Relaxed structures: WMoRhAl5

In WMoRhAl5, one Al atom in 20 (next to 6 Al, 2 Mo, 2 Rh and 2 W) was replaced by Si, Zn or Cd. All runs used one cell of 32 atoms, in which the atoms and the lattice relaxed.

WMoRhAl5 (P4/mmm), relaxed in r2SCAN:
{"group": "P4/mmm", "cell": {"a": 3.822, "c": 8.11}, "sites": [["Al", "1c", 0.5, 0.5, 0], ["Al", "4i", 0, 0.5, 0.2593], ["Mo", "1d", 0.5, 0.5, 0.5], ["Rh", "1b", 0, 0, 0.5], ["W", "1a", 0, 0, 0]]}

WMoRhAl5 (P4/mmm), relaxed in HISS+SOC:
{"group": "P4/mmm", "cell": {"a": 3.801, "c": 8.112}, "sites": [["Al", "1c", 0.5, 0.5, 0], ["Al", "4i", 0, 0.5, 0.2613], ["Mo", "1d", 0.5, 0.5, 0.5], ["Rh", "1b", 0, 0, 0.5], ["W", "1a", 0, 0, 0]]}

WMoRhAl5 (P4/mmm), relaxed in HSE06:
{"group": "P4/mmm", "cell": {"a": 3.813, "c": 8.12}, "sites": [["Al", "1c", 0.5, 0.5, 0], ["Al", "4i", 0, 0.5, 0.2619], ["Mo", "1d", 0.5, 0.5, 0.5], ["Rh", "1b", 0, 0, 0.5], ["W", "1a", 0, 0, 0]]}

Si substituting for Al (next to 6 Al, 2 Mo, 2 Rh and 2 W) in WMoRhAl5 (P4/mmm), 1 in 20, relaxed in r2SCAN:
32
Lattice="0 7.6519 0 -7.6317 0 0 3.8159 3.826 8.0894" pbc="T T T"
W 0 0.029 0.023
W -3.816 3.82 0.021
W 0 3.797 0.023
W -3.816 7.657 0.021
Si 0 1.913 2.035
Al -3.816 1.913 2.121
Al -5.758 3.82 2.1
Al -1.874 3.82 2.1
Al -3.816 5.739 2.083
Al 0 5.739 2.145
Al -5.758 7.658 2.1
Al -1.874 7.658 2.1
Mo -1.733 1.913 3.975
Mo 1.733 1.913 3.975
Rh -3.816 3.742 3.98
Mo -5.674 5.739 4.041
Mo -1.958 5.739 4.041
Rh -3.816 7.735 3.98
Rh 0 3.924 4.237
Rh 0 7.554 4.237
Al -3.816 9.565 5.88
Al -1.948 3.811 5.978
Al 1.948 3.811 5.978
Al -3.816 5.739 5.978
Al 0 5.739 6.022
Al -1.948 7.667 5.978
Al 1.948 7.667 5.978
Al 0 9.565 6.053
Al -1.901 5.739 8.047
Al 1.901 5.739 8.047
Al -1.938 9.565 8.077
Al 1.938 9.565 8.077

Si substituting for Al (next to 6 Al, 2 Mo, 2 Rh and 2 W) in WMoRhAl5 (P4/mmm), 1 in 20, relaxed in PBEsol:
32
Lattice="0 7.6565 0 -7.6144 0 0 3.8072 3.8282 8.06" pbc="T T T"
W 0 0.021 0.02
W -3.807 3.82 0.024
W 0 3.807 0.02
W -3.807 7.665 0.024
Si 0 1.914 2.021
Al -3.807 1.914 2.128
Al -5.748 3.824 2.101
Al -1.867 3.824 2.101
Al -3.807 5.742 2.081
Al 0 5.742 2.144
Al -5.748 7.66 2.101
Al -1.867 7.66 2.101
Mo -1.705 1.914 3.952
Mo 1.705 1.914 3.952
Rh -3.807 3.74 3.959
Mo -5.655 5.742 4.029
Mo -1.959 5.742 4.029
Rh -3.807 7.744 3.959
Rh 0 3.939 4.227
Rh 0 7.546 4.227
Al -3.807 9.571 5.831
Al -1.948 3.813 5.947
Al 1.948 3.813 5.947
Al -1.948 7.672 5.947
Al 1.948 7.672 5.947
Al -3.807 5.742 5.954
Al 0 5.742 6.005
Al 0 9.571 6.03
Al -1.899 5.742 8.03
Al 1.899 5.742 8.03
Al -1.933 9.571 8.045
Al 1.933 9.571 8.045

Zn substituting for Al (next to 6 Al, 2 Mo, 2 Rh and 2 W) in WMoRhAl5 (P4/mmm), 1 in 20, relaxed in r2SCAN:
32
Lattice="0 7.6419 0 -7.6079 0 0 3.804 3.821 8.1304" pbc="T T T"
W -3.804 0.013 -0.001
Al -5.724 1.91 0.019
Al -1.884 1.91 0.019
W -3.804 3.808 -0.001
Al -5.695 5.731 0.01
Al -1.913 5.731 0.01
Al -3.804 1.91 2.112
Zn 0 1.91 2.055
Al -5.721 3.808 2.107
Al -1.887 3.808 2.107
Al -3.804 5.731 2.112
Al 0 5.731 2.101
Al -5.721 7.655 2.107
Al -1.887 7.655 2.107
Rh -3.804 3.818 4.067
Rh 0 3.803 4.054
Mo -1.898 5.731 4.065
Mo 1.898 5.731 4.065
Rh -3.804 7.645 4.067
Rh 0 7.66 4.054
Mo -1.895 9.552 4.072
Mo 1.895 9.552 4.072
Al -1.904 3.818 6.027
Al 1.904 3.818 6.027
Al -3.804 5.731 6.022
Al 0 5.731 6.022
Al -1.904 7.645 6.027
Al 1.904 7.645 6.027
Al -3.804 9.552 6.03
Al 0 9.552 6.034
W -3.804 7.672 8.115
W -3.804 11.433 8.115

Zn substituting for Al (next to 6 Al, 2 Mo, 2 Rh and 2 W) in WMoRhAl5 (P4/mmm), 1 in 20, relaxed in PBEsol:
32
Lattice="0 7.6337 0 -7.5928 0 0 3.7964 3.8168 8.1051" pbc="T T T"
W -3.796 0.02 0
Al -5.718 1.908 0.023
Al -1.874 1.908 0.023
W -3.796 3.797 0
Al -5.679 5.725 0.009
Al -1.914 5.725 0.009
Al -3.796 1.908 2.117
Zn 0 1.908 2.055
Al -5.712 3.803 2.108
Al -1.88 3.803 2.108
Al -3.796 5.725 2.111
Al 0 5.725 2.102
Al -5.712 7.648 2.108
Al -1.88 7.648 2.108
Rh 0 3.804 4.041
Rh 0 7.647 4.041
Rh -3.796 3.814 4.051
Mo -1.897 5.725 4.052
Mo 1.897 5.725 4.052
Rh -3.796 7.637 4.051
Mo -1.886 9.542 4.059
Mo 1.886 9.542 4.059
Al -1.9 3.814 6.001
Al 1.9 3.814 6.001
Al -3.796 5.725 5.996
Al 0 5.725 5.998
Al -1.9 7.636 6.001
Al 1.9 7.636 6.001
Al -3.796 9.542 6
Al 0 9.542 6.009
W -3.796 7.668 8.089
W -3.796 11.416 8.089

Zn substituting for Al (next to 6 Al, 2 Mo, 2 Rh and 2 W) in WMoRhAl5 (P4/mmm), 1 in 20, relaxed in HSE06:
32
Lattice="0 7.6109 0 -7.6066 0 0 3.8033 3.8054 8.1442" pbc="T T T"
Al -5.717 1.903 0.016
Al -1.89 1.903 0.016
Al -5.695 5.708 0.014
Al -1.911 5.708 0.014
Al -3.803 1.903 2.13
Zn 0 1.903 2.066
Al -5.705 3.794 2.133
Al -1.901 3.794 2.133
Al -3.803 5.708 2.147
Al 0 5.708 2.12
Al -5.705 7.622 2.133
Al -1.901 7.622 2.133
Rh 0 3.772 4.041
Rh 0 7.645 4.041
Rh -3.803 3.793 4.091
Mo -1.89 5.708 4.071
Mo 1.89 5.708 4.071
Rh -3.803 7.623 4.091
Mo -1.896 9.514 4.081
Mo 1.896 9.514 4.081
Al -1.901 3.799 6.017
Al 1.901 3.799 6.017
Al -3.803 5.708 6.001
Al 0 5.708 6.008
Al -1.901 7.618 6.017
Al 1.901 7.618 6.017
Al -3.803 9.514 6.035
Al 0 9.514 6.034
W 0 3.815 8.138
W -3.803 7.636 8.131
W 0 7.602 8.138
W -3.803 11.391 8.131

Cd substituting for Al (next to 6 Al, 2 Mo, 2 Rh and 2 W) in WMoRhAl5 (P4/mmm), 1 in 20, relaxed in r2SCAN:
32
Lattice="0 7.6713 0 -7.6374 0 0 3.8187 3.8356 8.17" pbc="T T T"
Al -3.819 1.918 2.105
Cd 0 1.918 2.065
Al -5.7 3.855 2.126
Al -1.937 3.855 2.126
Al -3.819 5.753 2.119
Al 0 5.753 2.124
Al -5.7 7.652 2.126
Al -1.937 7.652 2.126
Rh -3.819 3.843 4.097
Rh 0 3.838 4.117
Mo -5.718 5.753 4.093
Mo -1.919 5.753 4.093
Rh -3.819 7.664 4.097
Rh 0 7.669 4.117
Mo -5.68 9.589 4.114
Mo -1.957 9.589 4.114
Al 0 5.753 6.044
Al 0 9.589 6.035
Al -1.914 3.826 6.057
Al 1.914 3.826 6.057
Al -3.819 5.753 6.056
Al -1.914 7.68 6.057
Al 1.914 7.68 6.057
Al -3.819 9.589 6.079
Al -1.914 5.753 8.127
Al 1.914 5.753 8.127
W -3.819 7.737 8.139
W -3.819 11.441 8.139
W 0 3.842 8.168
W 0 7.665 8.168
Al -1.889 9.589 8.166
Al 1.889 9.589 8.166

Cd substituting for Al (next to 6 Al, 2 Mo, 2 Rh and 2 W) in WMoRhAl5 (P4/mmm), 1 in 20, relaxed in PBEsol:
32
Lattice="0 7.6627 0 -7.6212 0 0 3.8106 3.8314 8.141" pbc="T T T"
Al -3.811 1.916 2.103
Cd 0 1.916 2.059
Al -5.693 3.848 2.126
Al -1.928 3.848 2.126
Al -3.811 5.747 2.118
Al 0 5.747 2.128
Al -5.693 7.646 2.126
Al -1.928 7.646 2.126
Rh -3.811 3.838 4.079
Rh 0 3.835 4.101
Mo -5.703 5.747 4.079
Mo -1.918 5.747 4.079
Rh -3.811 7.656 4.079
Rh 0 7.659 4.101
Mo -5.667 9.578 4.097
Mo -1.954 9.578 4.097
Al -1.91 3.823 6.028
Al 1.91 3.823 6.028
Al -3.811 5.747 6.03
Al 0 5.747 6.015
Al -1.91 7.671 6.028
Al 1.91 7.671 6.028
Al -3.811 9.578 6.049
Al 0 9.578 6.003
W 0 3.845 8.139
Al -1.917 5.747 8.104
Al 1.917 5.747 8.104
W 0 7.65 8.139
W -3.811 7.736 8.111
Al -1.878 9.578 8.139
Al 1.878 9.578 8.139
W -3.811 11.421 8.111

Cd substituting for Al (next to 6 Al, 2 Mo, 2 Rh and 2 W) in WMoRhAl5 (P4/mmm), 1 in 20, relaxed in HISS+SOC:
32
Lattice="0 7.5741 0 -7.6708 0 0 3.8354 3.7871 8.1581" pbc="T T T"
Al -3.835 1.894 2.102
Cd 0 1.894 2.086
Al -3.835 5.681 2.124
Al 0 5.681 2.138
Al -5.721 3.808 2.151
Al -1.949 3.808 2.151
Al -5.721 7.553 2.151
Al -1.949 7.553 2.151
Rh -3.835 3.778 4.085
Rh 0 3.777 4.121
Mo -5.738 5.681 4.08
Mo -1.933 5.681 4.08
Rh -3.835 7.583 4.085
Rh 0 7.585 4.121
Mo -5.698 9.468 4.108
Mo -1.972 9.468 4.108
Al -1.928 3.778 6.019
Al 1.928 3.778 6.019
Al -3.835 5.681 6.027
Al 0 5.681 6.013
Al -1.928 7.583 6.019
Al 1.928 7.583 6.019
Al 0 9.468 6.017
Al -3.835 9.468 6.074
Al -1.917 5.681 8.123
Al 1.917 5.681 8.123
W -3.835 7.619 8.128
W -3.835 11.316 8.128
W 0 3.789 8.153
W 0 7.572 8.153
Al -1.908 9.468 8.154
Al 1.908 9.468 8.154

Cd substituting for Al (next to 6 Al, 2 Mo, 2 Rh and 2 W) in WMoRhAl5 (P4/mmm), 1 in 20, relaxed in HSE06:
32
Lattice="0 7.6416 0 -7.6322 0 0 3.8161 3.8208 8.1821" pbc="T T T"
Al -5.706 5.731 0.001
Al -1.926 5.731 0.001
Al -3.816 1.91 2.125
Cd 0 1.91 2.075
Al -3.816 5.731 2.149
Al 0 5.731 2.142
Al -5.684 3.838 2.153
Al -1.948 3.838 2.153
Al -5.684 7.624 2.153
Al -1.948 7.624 2.153
Rh -3.816 3.822 4.113
Rh 0 3.814 4.108
Mo -1.91 5.731 4.097
Mo 1.91 5.731 4.097
Rh -3.816 7.64 4.113
Rh 0 7.648 4.108
Mo -5.679 9.552 4.12
Mo -1.953 9.552 4.12
Al -1.912 3.807 6.045
Al 1.912 3.807 6.045
Al -3.816 5.731 6.032
Al 0 5.731 6.032
Al -1.912 7.655 6.045
Al 1.912 7.655 6.045
Al 0 9.552 6.033
Al -3.816 9.552 6.08
Al -1.908 5.731 8.138
Al 1.908 5.731 8.138
W 0 3.825 8.178
W 0 7.637 8.178
W -3.816 7.699 8.152
W -3.816 11.405 8.152
